Mn2NiGa3 (P4/mmm)

This crystal was derived from Mn2NiAl3 (P4/mmm) by replacing Al by Ga.

The geometry is from PBEsol (VASP, 500 eV cutoff) under symmetry constraints. Values from the machine-learned potential MACE-MPA-0 follow a separate relaxation.

Computing times, on virtual CPUs of a shared Intel Xeon server
Method | k-points | One run
PBEsol (VASP) | 13×13×4 | not given
LAK (VASP) | 13×13×4 | not given
MACE-MPA-0 | n/a | under 1 s on 1 CPU
PBEsol+DMFT (w2dynamics) | 18×18×4 | 12 min on 8 CPUs
One run is the wall time to compute the 6-atom cell from scratch, at fixed geometry with those k-points, plus any analysis of its bands, orbitals and charges, which differs between methods. DMFT's k-points and times are for primitive cells, which can have fewer atoms, and one run covers its bands and all the iterations of its loop.

The formation energy's elemental references include antiferromagnetic fcc Mn. The anisotropy is the energy with the spins across an axis, as a mean over such directions, less that with them along it. Here that axis is the crystal's main axis of symmetry. It is the spin-orbit part alone, with no dipolar or shape energy, for a perfectly ordered crystal at 0 K, from the magnetic force theorem on a finer k-mesh than the one listed (in the first method, 24×24×6). In tests on 17 metals, PBEsol gave the measured sign for 16, but came within a factor of two for only 10. Bulk Mn2NiGa3 was computed with parallel spins. At its relaxed geometry under PBEsol, the lower of two antiparallel starts ends within 15 meV per magnetic atom, so the true order is left open.

data_Mn2NiGa3
_symmetry_space_group_name_H-M 'P4/mmm'
_symmetry_Int_Tables_number 123
_cell_length_a 2.699
_cell_length_b 2.699
_cell_length_c 10.236
_cell_angle_alpha 90
_cell_angle_beta 90
_cell_angle_gamma 90
loop_
_atom_site_label
_atom_site_fract_x
_atom_site_fract_y
_atom_site_fract_z
Ga1 0.5 0.5 0.5
Ga2 0.5 0.5 0.1588
Mn1 0 0 0.3285
Ni1 0 0 0

Property | Method and value
Formation energy (eV/atom) | PBEsol gives −0.244, MACE-MPA-0 gives −0.224
Spin moment per atom (μB) | PBEsol gives 0.74
Volume per atom (Å³) | PBEsol gives 12.43, MACE-MPA-0 gives 13.40
Magnetocrystalline anisotropy (positive for an easy axis), in meV/atom | PBEsol gives 0.137

It has no band gap in PBEsol, and the states at the Fermi level are mainly Mn d. Dynamical mean-field theory (PBEsol+DMFT in w2dynamics; U = 6 eV and J = 0.76 eV on Mn d; U = 8.5 eV and J = 0.93 eV on Ni d) describes the paramagnet at 600 K. Such results depend on U and J. The paramagnet is a bad metal, in which d electrons of Mn scatter too strongly to form quasiparticles, so it has no mass enhancement. It has unscreened d moments of up to 2.4 μB.

At 0 K, MACE-MPA-0 finds no imaginary vibration in a supercell of 24 atoms.